Relaxed structures: MoTe2

In MoTe2, one Te atom in 16 (site 3 of 4) was replaced by Se or Sb. All runs used one cell of 24 atoms, in which the atoms and the lattice relaxed.

Se substituting for Te (site 3 of 4) in MoTe2 (P21/m), 1 in 16, relaxed in PBE+D3(BJ):
24
Lattice="0 -6.9024 0 6.3213 3.4512 -0.0452 -1.0407 3.4512 13.2581" pbc="T T T"
Mo 1.172 -6.006 0.14
Mo 1.172 -2.622 0.14
Te 3.667 -2.595 1.437
Te 3.667 0.87 1.437
Se 0.507 -4.314 1.884
Te 0.511 -0.863 2.082
Te 3.11 -0.863 4.541
Te 3.083 2.588 4.529
Te -0.129 -2.593 5.166
Te -0.129 0.867 5.166
Mo 3.748 -2.596 6.499
Mo 3.748 0.87 6.499
Mo 1.457 -0.863 6.682
Mo 1.458 2.588 6.688
Te 5.333 -0.863 8.001
Te 5.339 2.588 8.002
Te 2.11 -2.588 8.655
Te 2.11 0.863 8.655
Te 4.845 0.866 11.179
Te 4.845 4.311 11.179
Te 1.701 -0.863 11.837
Te 1.686 2.588 11.866
Mo 4.178 2.588 13.149
Mo 4.179 6.04 13.14

Sb substituting for Te (site 3 of 4) in MoTe2 (P21/m), 1 in 16, relaxed in PBE+D3(BJ):
24
Lattice="0 -6.9309 0 6.3291 3.4655 0.0737 -0.7924 3.4655 13.1694" pbc="T T T"
Mo 1.147 -6.056 0.149
Mo 1.147 -2.607 0.149
Te 3.612 -2.597 1.458
Te 3.612 0.865 1.458
Te 0.452 -0.866 2.093
Sb 0.447 -4.332 2.159
Te 3.278 -0.866 4.54
Te 3.273 2.599 4.542
Te 0.06 -2.608 5.151
Te 0.06 0.875 5.151
Mo 3.908 -2.595 6.513
Mo 3.908 0.862 6.513
Mo 1.619 -0.866 6.675
Mo 1.617 2.599 6.678
Te 5.465 -0.866 8.042
Te 5.467 2.599 8.033
Te 2.244 -2.598 8.652
Te 2.244 0.865 8.652
Te 5.098 0.867 11.19
Te 5.098 4.332 11.19
Te 1.932 -0.866 11.82
Te 1.932 2.599 11.822
Mo 4.411 2.599 13.143
Mo 4.409 6.065 13.144
